Relaxed structures: Bi2Te3

The amount of Br in a sheet of Bi2Te3 was varied, by putting it in place of one Te atom (3-fold site) in cells of 35, 20 and 10 atoms. In each cell the atoms and the in-plane lattice relaxed.

Br substituting for Te (3-fold site) in a sheet of Bi2Te3, 4.76% Br, spin-polarized, relaxed in PBEsol (GPAW):
35
Lattice="-2.1885 -11.3719 0 10.9426 3.7906 0 0 0 20.5139" pbc="T T F"
Te 2.182 -6.334 6.543
Te 6.583 -6.315 6.543
Te 0.027 -2.552 6.546
Te 4.366 -2.514 6.543
Te 8.719 -2.538 6.546
Te 6.574 1.3 6.546
Br 0 -10.108 6.733
Bi -0.024 -5.082 8.218
Bi 4.377 -5.054 8.186
Bi 6.554 -1.229 8.218
Bi 8.79 2.52 8.218
Bi 2.28 -8.792 8.315
Bi 8.662 -5.001 8.315
Bi 2.188 -1.37 8.315
Te 4.362 -7.584 10.211
Te 2.194 -3.776 10.211
Te 6.575 -3.802 10.211
Te 8.754 0 10.248
Te 0.005 -7.583 10.255
Te 8.753 -7.576 10.255
Te 4.373 -0.003 10.255
Bi 0 -10.108 12.25
Bi 2.174 -6.337 12.296
Bi 6.589 -6.321 12.296
Bi -0.012 -2.516 12.252
Bi 4.368 -2.505 12.296
Bi 8.77 -2.522 12.252
Bi 6.562 1.247 12.252
Te 4.377 -5.054 13.95
Te 2.192 -8.853 13.954
Te 0.001 -5.032 13.952
Te 8.76 -5.047 13.954
Te 2.179 -1.262 13.954
Te 6.585 -1.275 13.952
Te 8.734 2.517 13.952

Br substituting for Te (3-fold site) in a sheet of Bi2Te3, 8.33% Br, spin-polarized, relaxed in PBEsol (GPAW):
20
Lattice="8.7718 0 0 -4.3859 7.5966 0 0 0 20.5139" pbc="T T F"
Te 6.579 1.297 6.565
Te -0.027 5.049 6.565
Te 4.413 5.049 6.565
Br 2.193 1.266 6.667
Bi 2.193 6.33 8.221
Bi -0.041 2.556 8.285
Bi 4.426 2.556 8.285
Bi -2.193 6.284 8.285
Te -2.193 3.798 10.131
Te 2.193 3.82 10.246
Te 0.019 7.586 10.246
Te 4.367 7.586 10.246
Bi 2.193 1.266 12.208
Bi 6.579 1.255 12.289
Bi 0.009 5.07 12.289
Bi 4.377 5.07 12.289
Te 0.033 2.513 13.938
Te 4.353 2.513 13.938
Te 2.193 6.33 13.943
Te -2.193 6.368 13.938

Br substituting for Te (3-fold site) in a sheet of Bi2Te3, 16.7% Br, relaxed in PBEsol (GPAW):
10
Lattice="0 7.7779 0 -4.4174 0 0 0 0 20.5139" pbc="T T F"
Te 0 5.111 6.641
Br -2.209 1.362 6.794
Bi -2.209 6.389 8.276
Bi 0 2.632 8.398
Te -2.209 3.891 10.138
Te 0 7.749 10.215
Bi -2.209 1.299 12.193
Bi 0 5.245 12.26
Te 0 2.607 13.803
Te -2.209 6.492 13.851
